Relaxed structures: CaCu2O3

In CaCu2O3, one Ca atom in 8 was replaced by Li, Er or Re. All runs used one cell of 48 atoms, in which the atoms and the lattice relaxed.

CaCu2O3 (Pmmn), relaxed in HISS:
{"group": "Pmmn", "origin": 2, "cell": {"a": 4.043, "b": 10.258, "c": 3.502}, "sites": [["Ca", "2a", 0.25, 0.25, 0.1062], ["Cu", "4e", 0.25, 0.5846, 0.3842], ["O", "2b", 0.25, 0.75, 0.1743], ["O", "4e", 0.25, 0.0839, 0.5903]]}

Li substituting for Ca in CaCu2O3 (Pmmn), 1 in 8, relaxed in r2SCAN:
{"group": "Amm2", "cell": {"a": 10.089, "b": 8.029, "c": 14.069}, "sites": [["Ca", "2a", 0, 0, 0.2762], ["Ca", "2a", 0, 0, 0.5289], ["Ca", "2a", 0, 0, 0.7858], ["Ca", "4e", 0.5, 0.2435, 0.2171], ["Ca", "4e", 0.5, 0.2498, 0.4668], ["Cu", "4c", 0.3294, 0, 0.3463], ["Cu", "4c", 0.3302, 0, 0.0896], ["Cu", "4c", 0.3347, 0, 0.5926], ["Cu", "4c", 0.3361, 0, 0.8394], ["Cu", "8f", 0.1602, 0.2476, 0.1521], ["Cu", "8f", 0.161, 0.2439, 0.913], ["Li", "2a", 0, 0, 0.0312], ["O", "2b", 0.5, 0, 0.0377], ["O", "2b", 0.5, 0, 0.2949], ["O", "2b", 0.5, 0, 0.5355], ["O", "2b", 0.5, 0, 0.7791], ["O", "4c", 0.1592, 0, 0.4015], ["O", "4c", 0.1606, 0, 0.1438], ["O", "4c", 0.1662, 0, 0.6482], ["O", "4c", 0.1724, 0, 0.8993], ["O", "4d", 0, 0.2305, 0.9768], ["O", "4d", 0, 0.2461, 0.7151], ["O", "8f", 0.3283, 0.2493, 0.851], ["O", "8f", 0.3311, 0.25, 0.5984]]}

Li substituting for Ca in CaCu2O3 (Pmmn), 1 in 8, relaxed in PBEsol:
{"group": "Amm2", "cell": {"a": 9.974, "b": 8.014, "c": 14.181}, "sites": [["Ca", "2a", 0, 0, 0.2768], ["Ca", "2a", 0, 0, 0.5289], ["Ca", "2a", 0, 0, 0.7855], ["Ca", "4e", 0.5, 0.2439, 0.217], ["Ca", "4e", 0.5, 0.2498, 0.9664], ["Cu", "4c", 0.3299, 0, 0.346], ["Cu", "4c", 0.3312, 0, 0.0891], ["Cu", "4c", 0.3355, 0, 0.5916], ["Cu", "4c", 0.3365, 0, 0.8388], ["Cu", "8f", 0.1602, 0.2478, 0.1527], ["Cu", "8f", 0.1604, 0.244, 0.9138], ["Li", "2a", 0, 0, 0.0332], ["O", "2b", 0.5, 0, 0.0347], ["O", "2b", 0.5, 0, 0.2924], ["O", "2b", 0.5, 0, 0.5323], ["O", "2b", 0.5, 0, 0.7771], ["O", "4c", 0.1588, 0, 0.4015], ["O", "4c", 0.1611, 0, 0.1438], ["O", "4c", 0.1663, 0, 0.6478], ["O", "4c", 0.172, 0, 0.899], ["O", "4d", 0, 0.2303, 0.979], ["O", "4d", 0, 0.2463, 0.7165], ["O", "8f", 0.3281, 0.2498, 0.8514], ["O", "8f", 0.332, 0.2499, 0.0987]]}

Li substituting for Ca in CaCu2O3 (Pmmn), 1 in 8, relaxed in HSE06 (doubtful: the cells may differ in a second way, such as a distortion that only some of them made, so their differences needn't come from the stated change):
{"group": "Amm2", "cell": {"a": 9.839, "b": 8.342, "c": 14.27}, "sites": [["Ca", "2a", 0, 0, 0.2258], ["Ca", "2a", 0, 0, 0.4796], ["Ca", "2a", 0, 0, 0.7285], ["Ca", "4e", 0.5, 0.24, 0.7744], ["Ca", "4e", 0.5, 0.2495, 0.5262], ["Cu", "4c", 0.3296, 0, 0.6513], ["Cu", "4c", 0.3313, 0, 0.9108], ["Cu", "4c", 0.3364, 0, 0.4022], ["Cu", "4c", 0.3374, 0, 0.1557], ["Cu", "8f", 0.1617, 0.2411, 0.0904], ["Cu", "8f", 0.1624, 0.2448, 0.8499], ["Li", "2a", 0, 0, 0.9766], ["O", "2b", 0.5, 0, 0.2202], ["O", "2b", 0.5, 0, 0.4632], ["O", "2b", 0.5, 0, 0.7058], ["O", "2b", 0.5, 0, 0.9695], ["O", "4c", 0.1581, 0, 0.6004], ["O", "4c", 0.1615, 0, 0.8567], ["O", "4c", 0.163, 0, 0.353], ["O", "4c", 0.1666, 0, 0.1028], ["O", "4d", 0, 0.2342, 0.0247], ["O", "4d", 0, 0.2494, 0.7856], ["O", "8f", 0.3324, 0.2211, 0.1475], ["O", "8f", 0.3358, 0.2226, 0.3979]]}

Li substituting for Ca in CaCu2O3 (Pmmn), 1 in 8, relaxed in HISS (doubtful: the cells may differ in a second way, such as a distortion that only some of them made, so their differences needn't come from the stated change):
{"group": "Amm2", "cell": {"a": 9.792, "b": 8.352, "c": 14.124}, "sites": [["Ca", "2a", 0, 0, 0.227], ["Ca", "2a", 0, 0, 0.4788], ["Ca", "2a", 0, 0, 0.7276], ["Ca", "4e", 0.5, 0.2386, 0.7739], ["Ca", "4e", 0.5, 0.2462, 0.5263], ["Cu", "4c", 0.3289, 0, 0.6511], ["Cu", "4c", 0.3326, 0, 0.915], ["Cu", "4c", 0.3355, 0, 0.4003], ["Cu", "4c", 0.3377, 0, 0.1547], ["Cu", "8f", 0.1622, 0.241, 0.0907], ["Cu", "8f", 0.1629, 0.2424, 0.8495], ["Li", "2a", 0, 0, 0.9799], ["O", "2b", 0.5, 0, 0.2191], ["O", "2b", 0.5, 0, 0.4591], ["O", "2b", 0.5, 0, 0.7045], ["O", "2b", 0.5, 0, 0.9761], ["O", "4c", 0.1583, 0, 0.5992], ["O", "4c", 0.1637, 0, 0.3519], ["O", "4c", 0.1643, 0, 0.8562], ["O", "4c", 0.1665, 0, 0.1027], ["O", "4d", 0, 0.2352, 0.0256], ["O", "4d", 0, 0.2475, 0.7859], ["O", "8f", 0.3323, 0.2163, 0.1479], ["O", "8f", 0.3357, 0.2181, 0.3974]]}
